Relaxed structures: CoPS

Films of CoPS with (010) faces were cut to different thicknesses. Each has the bulk's composition, and bare surfaces. Indices refer to the conventional cell of the ordered crystal (P21/c). The in-plane lattice was held at the bulk's, and all atoms relaxed.

CoPS (P21/c), relaxed in r2SCAN+rVV10 (our DFT code):
{"group": "P2_1/c", "cell": {"a": 5.554, "b": 5.385, "c": 5.523, "beta": 104.3}, "sites": [["Co", "4e", 0.2475, 0.0049, 0.2521], ["P", "4e", 0.1435, 0.1197, 0.8549], ["S", "4e", 0.3457, 0.6216, 0.1576]]}

CoPS (P21/c), relaxed in LDA (CP2K):
{"group": "P2_1/c", "cell": {"a": 5.477, "b": 5.318, "c": 5.45, "beta": 104.05}, "sites": [["Co", "4e", 0.2492, 0.0038, 0.2531], ["P", "4e", 0.1426, 0.1219, 0.8563], ["S", "4e", 0.3478, 0.6234, 0.1553]]}

The (010) surface of CoPS (P21/c), 5.3 Å film, relaxed in r2SCAN (our DFT code):
12
Lattice="5.5376 -0.0212 0 -1.352 5.4037 0 0 0 16.9921" pbc="T T F"
S 0.443 1.836 6.454
P 2.316 4.691 6.595
Co 3.876 1.317 7.272
Co 0.39 4.006 7.273
P 1.768 0.76 7.734
S 3.764 3.539 7.677
P 4.537 0.749 9.258
S 0.995 3.55 9.315
Co 1.107 1.328 9.72
Co 3.159 3.995 9.719
P -0.453 4.701 10.397
S 3.211 1.825 10.538

The (010) surface of CoPS (P21/c), 5.3 Å film, relaxed in PBEsol (our DFT code):
12
Lattice="5.4765 -0.0009 0 -1.3176 5.3451 0 0 0 16.9921" pbc="T T F"
S 0.427 1.841 6.465
P 2.293 4.658 6.623
Co 3.854 1.326 7.268
Co 0.388 3.957 7.28
P 1.765 0.751 7.749
S 3.75 3.5 7.697
P 4.503 0.75 9.243
S 1.012 3.5 9.295
Co 1.116 1.327 9.724
Co 3.126 3.956 9.712
P -0.446 4.658 10.369
S 3.166 1.841 10.527

The (010) surface of CoPS (P21/c), 5.3 Å film, relaxed in r2SCAN+rVV10 (our DFT code):
12
Lattice="5.5226 -0.0226 0 -1.3498 5.3872 0 0 0 16.9921" pbc="T T F"
S 0.443 1.828 6.447
P 2.312 4.673 6.59
Co 3.865 1.315 7.272
Co 0.385 3.993 7.271
P 1.762 0.758 7.737
S 3.752 3.527 7.684
P 4.524 0.746 9.255
S 0.991 3.538 9.308
Co 1.103 1.327 9.72
Co 3.146 3.981 9.721
P -0.45 4.684 10.402
S 3.204 1.817 10.545

The (010) surface of CoPS (P21/c), 5.3 Å film, relaxed in LDA (CP2K):
12
Lattice="5.4505 -0.0098 0 -1.32 5.3158 0 0 0 16.9921" pbc="T T F"
S 0.417 1.834 6.477
P 2.279 4.621 6.623
Co 3.836 1.313 7.273
Co 0.378 3.931 7.286
P 1.753 0.747 7.746
S 3.727 3.472 7.699
P 4.478 0.742 9.246
S 1.002 3.476 9.293
Co 1.111 1.318 9.719
Co 3.103 3.926 9.706
P -0.446 4.626 10.369
S 3.143 1.829 10.515

The (010) surface of CoPS (P21/c), 8.0 Å film, relaxed in r2SCAN (our DFT code):
18
Lattice="5.5376 -0.0212 0 -1.352 5.4037 0 0 0 19.6643" pbc="T T F"
S 0.436 1.828 6.413
P 2.284 4.722 6.6
Co 0.386 4.023 7.226
Co 3.855 1.321 7.259
S 3.753 3.542 7.65
P 1.741 0.788 7.756
P 4.541 0.745 9.196
S 1.015 3.537 9.189
Co 1.054 1.333 9.809
Co 3.131 4.049 9.855
S 3.171 1.845 10.475
P -0.355 4.637 10.468
P 2.445 4.595 11.908
S 0.433 1.84 12.014
Co 3.8 1.359 12.439
Co 0.331 4.062 12.405
P 1.901 0.661 13.064
S 3.749 3.555 13.252

The (010) surface of CoPS (P21/c), 8.0 Å film, relaxed in PBEsol (our DFT code):
18
Lattice="5.4765 -0.0009 0 -1.3176 5.3451 0 0 0 19.6643" pbc="T T F"
S 0.398 1.84 6.423
P 2.246 4.702 6.626
Co 0.372 3.97 7.244
Co 3.819 1.348 7.27
S 3.722 3.524 7.693
P 1.721 0.787 7.772
P 4.503 0.752 9.189
S 1.03 3.491 9.182
Co 1.055 1.333 9.812
Co 3.104 4.012 9.852
S 3.129 1.853 10.482
P -0.344 4.592 10.475
P 2.438 4.557 11.892
S 0.437 1.82 11.972
Co 3.787 1.375 12.42
Co 0.34 3.996 12.394
P 1.912 0.642 13.038
S 3.761 3.504 13.241

The (010) surface of CoPS (P21/c), 8.0 Å film, relaxed in r2SCAN+rVV10 (our DFT code):
18
Lattice="5.5226 -0.0226 0 -1.3498 5.3872 0 0 0 19.6643" pbc="T T F"
S 0.437 1.82 6.41
P 2.281 4.703 6.598
Co 0.382 4.009 7.228
Co 3.845 1.318 7.26
S 3.743 3.529 7.661
P 1.737 0.785 7.761
P 4.529 0.742 9.195
S 1.012 3.524 9.188
Co 1.052 1.331 9.809
Co 3.121 4.034 9.855
S 3.161 1.84 10.476
P -0.356 4.622 10.469
P 2.436 4.58 11.904
S 0.43 1.836 12.003
Co 3.791 1.356 12.436
Co 0.328 4.047 12.404
P 1.892 0.662 13.066
S 3.735 3.545 13.254

The (010) surface of CoPS (P21/c), 8.0 Å film, relaxed in LDA (CP2K):
18
Lattice="5.4505 -0.0098 0 -1.32 5.3158 0 0 0 19.6643" pbc="T T F"
S 0.383 1.833 6.441
P 2.229 4.666 6.631
Co 3.797 1.333 7.282
Co 0.361 3.943 7.258
S 3.697 3.495 7.702
P 1.705 0.783 7.776
P 4.478 0.744 9.193
S 1.019 3.467 9.188
Co 1.049 1.325 9.812
Co 3.082 3.981 9.852
S 3.111 1.839 10.476
P -0.347 4.562 10.471
P 2.425 4.523 11.888
S 0.434 1.811 11.962
Co 3.77 1.363 12.406
Co 0.333 3.973 12.383
P 1.902 0.64 13.033
S 3.747 3.473 13.223

The (010) surface of CoPS (P21/c), 10.7 Å film, relaxed in r2SCAN (our DFT code):
24
Lattice="5.5376 -0.0212 0 -1.352 5.4037 0 0 0 22.3365" pbc="T T F"
S 0.45 1.822 6.402
P 2.304 4.708 6.577
Co 3.874 1.31 7.239
Co 0.399 4.011 7.208
P 1.761 0.774 7.74
S 3.763 3.536 7.656
P 4.54 0.746 9.183
S 1.014 3.533 9.174
Co 1.061 1.329 9.794
Co 3.129 4.051 9.843
S 3.173 1.852 10.468
P -0.353 4.623 10.465
S 0.404 1.863 11.868
P 2.416 4.612 11.871
Co 3.83 1.319 12.542
Co 0.36 4.061 12.494
P 1.772 0.757 13.153
S 3.783 3.523 13.163
P 4.53 0.764 14.596
S 0.994 3.547 14.681
Co 1.105 1.321 15.097
Co 3.167 4 15.128
P -0.465 4.718 15.759
S 3.219 1.812 15.934

The (010) surface of CoPS (P21/c), 10.7 Å film, relaxed in PBEsol (our DFT code):
24
Lattice="5.4765 -0.0009 0 -1.3176 5.3451 0 0 0 22.3365" pbc="T T F"
S 0.429 1.827 6.432
P 2.28 4.682 6.625
Co 0.399 3.958 7.238
Co 3.844 1.326 7.264
S 3.745 3.507 7.704
P 1.75 0.767 7.781
P 4.507 0.745 9.188
S 1.036 3.487 9.178
Co 1.062 1.327 9.816
Co 3.108 4.009 9.85
S 3.132 1.855 10.488
P -0.338 4.576 10.486
S 0.394 1.855 11.849
P 2.401 4.576 11.851
Co 3.8 1.326 12.52
Co 0.37 4.009 12.486
P 1.769 0.745 13.148
S 3.774 3.486 13.158
P 4.488 0.767 14.556
S 1.007 3.507 14.633
Co 1.106 1.327 15.072
Co 3.137 3.958 15.098
P -0.458 4.682 15.712
S 3.167 1.827 15.904

The (010) surface of CoPS (P21/c), 10.7 Å film, relaxed in r2SCAN+rVV10 (our DFT code):
24
Lattice="5.5226 -0.0226 0 -1.3498 5.3872 0 0 0 22.3365" pbc="T T F"
S 0.451 1.814 6.402
P 2.3 4.689 6.578
Co 3.863 1.308 7.244
Co 0.394 3.997 7.213
P 1.756 0.772 7.749
S 3.752 3.523 7.669
P 4.527 0.744 9.185
S 1.011 3.521 9.175
Co 1.057 1.328 9.797
Co 3.118 4.036 9.844
S 3.162 1.848 10.472
P -0.354 4.608 10.468
S 0.401 1.859 11.865
P 2.407 4.597 11.868
Co 3.819 1.316 12.539
Co 0.356 4.047 12.492
P 1.766 0.755 13.152
S 3.772 3.51 13.161
P 4.518 0.761 14.588
S 0.991 3.534 14.668
Co 1.102 1.319 15.093
Co 3.155 3.986 15.123
P -0.462 4.701 15.759
S 3.212 1.802 15.934

The (010) surface of CoPS (P21/c), 10.7 Å film, relaxed in LDA (CP2K):
24
Lattice="5.4505 -0.0098 0 -1.32 5.3158 0 0 0 22.3365" pbc="T T F"
S 0.416 1.822 6.457
P 2.265 4.647 6.639
Co 3.825 1.312 7.281
Co 0.39 3.933 7.257
S 3.723 3.479 7.719
P 1.735 0.764 7.793
P 4.484 0.735 9.198
S 1.027 3.463 9.19
Co 1.056 1.319 9.824
Co 3.087 3.978 9.856
S 3.114 1.839 10.49
P -0.34 4.546 10.489
S 0.389 1.844 11.846
P 2.385 4.542 11.848
Co 3.781 1.314 12.512
Co 0.362 3.983 12.481
P 1.759 0.74 13.138
S 3.753 3.458 13.147
P 4.461 0.759 14.544
S 0.998 3.484 14.617
Co 1.1 1.317 15.055
Co 3.115 3.928 15.079
P -0.46 4.651 15.697
S 3.142 1.817 15.88

The (010) surface of CoPS (P21/c), 13.4 Å film, relaxed in r2SCAN (our DFT code):
30
Lattice="5.5376 -0.0212 0 -1.352 5.4037 0 0 0 25.0087" pbc="T T F"
S 0.438 1.827 6.389
P 2.29 4.714 6.565
Co 3.86 1.316 7.228
Co 0.387 4.019 7.196
S 3.751 3.542 7.64
P 1.749 0.782 7.728
P 4.529 0.753 9.17
S 1.002 3.542 9.161
Co 1.048 1.338 9.78
Co 3.116 4.059 9.829
S 3.164 1.857 10.461
P -0.367 4.633 10.452
S 0.403 1.866 11.855
P 2.419 4.613 11.861
Co 3.827 1.319 12.532
Co 0.358 4.063 12.477
P 1.767 0.77 13.148
S 3.782 3.517 13.154
S 1.022 3.525 14.548
P 4.553 0.75 14.556
Co 1.07 1.323 15.18
Co 3.137 4.045 15.229
S 3.183 1.841 15.848
P -0.343 4.63 15.838
P 2.437 4.6 17.28
S 0.435 1.84 17.368
Co 3.798 1.364 17.812
Co 0.325 4.066 17.781
P 1.895 0.668 18.443
S 3.747 3.556 18.62

The (010) surface of CoPS (P21/c), 13.4 Å film, relaxed in PBEsol (our DFT code):
30
Lattice="5.4765 -0.0009 0 -1.3176 5.3451 0 0 0 25.0087" pbc="T T F"
S 0.409 1.835 6.429
P 2.259 4.69 6.628
Co 0.38 3.971 7.24
Co 3.822 1.334 7.264
S 3.726 3.517 7.702
P 1.728 0.781 7.781
P 4.488 0.756 9.187
S 1.017 3.501 9.18
Co 1.041 1.342 9.812
Co 3.088 4.023 9.85
S 3.116 1.866 10.493
P -0.36 4.593 10.487
S 0.389 1.861 11.848
P 2.398 4.582 11.854
Co 3.794 1.33 12.524
Co 0.365 4.014 12.484
P 1.761 0.762 13.154
S 3.77 3.484 13.16
P 4.519 0.751 14.522
S 1.043 3.478 14.516
Co 1.071 1.322 15.159
Co 3.118 4.002 15.196
S 3.142 1.843 15.829
P -0.329 4.588 15.821
P 2.431 4.564 17.228
S 0.432 1.827 17.307
Co 0.337 4.01 17.744
Co 3.779 1.373 17.769
P 1.899 0.654 18.381
S 3.75 3.509 18.58

The (010) surface of CoPS (P21/c), 13.4 Å film, relaxed in r2SCAN+rVV10 (our DFT code):
30
Lattice="5.5226 -0.0226 0 -1.3498 5.3872 0 0 0 25.0087" pbc="T T F"
S 0.44 1.817 6.391
P 2.287 4.695 6.569
Co 3.85 1.313 7.235
Co 0.383 4.005 7.204
P 1.745 0.779 7.739
S 3.741 3.528 7.657
P 4.516 0.75 9.174
S 1 3.529 9.166
Co 1.045 1.336 9.786
Co 3.105 4.044 9.833
S 3.153 1.852 10.467
P -0.368 4.618 10.459
S 0.4 1.861 11.854
P 2.41 4.597 11.86
Co 3.818 1.316 12.531
Co 0.355 4.048 12.478
P 1.763 0.767 13.149
S 3.772 3.503 13.155
P 4.541 0.747 14.55
S 1.02 3.512 14.542
Co 1.067 1.321 15.175
Co 3.127 4.029 15.223
S 3.173 1.836 15.843
P -0.344 4.615 15.834
P 2.428 4.585 17.269
S 0.431 1.836 17.352
Co 3.789 1.36 17.805
Co 0.323 4.052 17.774
P 1.886 0.67 18.44
S 3.733 3.547 18.618

The (010) surface of CoPS (P21/c), 13.4 Å film, relaxed in LDA (CP2K):
30
Lattice="5.4505 -0.0098 0 -1.32 5.3158 0 0 0 25.0087" pbc="T T F"
S 0.392 1.83 6.46
P 2.241 4.654 6.649
Co 3.798 1.319 7.288
Co 0.367 3.944 7.265
S 3.701 3.488 7.724
P 1.71 0.776 7.8
P 4.462 0.746 9.204
S 1.006 3.477 9.197
Co 1.032 1.333 9.827
Co 3.065 3.992 9.862
S 3.095 1.851 10.502
P -0.364 4.563 10.497
S 0.383 1.85 11.852
P 2.381 4.549 11.858
Co 3.774 1.318 12.523
Co 0.356 3.988 12.486
P 1.75 0.757 13.151
S 3.747 3.456 13.157
P 4.495 0.743 14.512
S 1.035 3.455 14.507
Co 1.066 1.314 15.147
Co 3.099 3.973 15.182
S 3.125 1.829 15.811
P -0.331 4.56 15.805
P 2.421 4.53 17.209
S 0.43 1.818 17.284
Co 3.763 1.362 17.743
Co 0.332 3.987 17.72
P 1.889 0.652 18.36
S 3.738 3.476 18.549
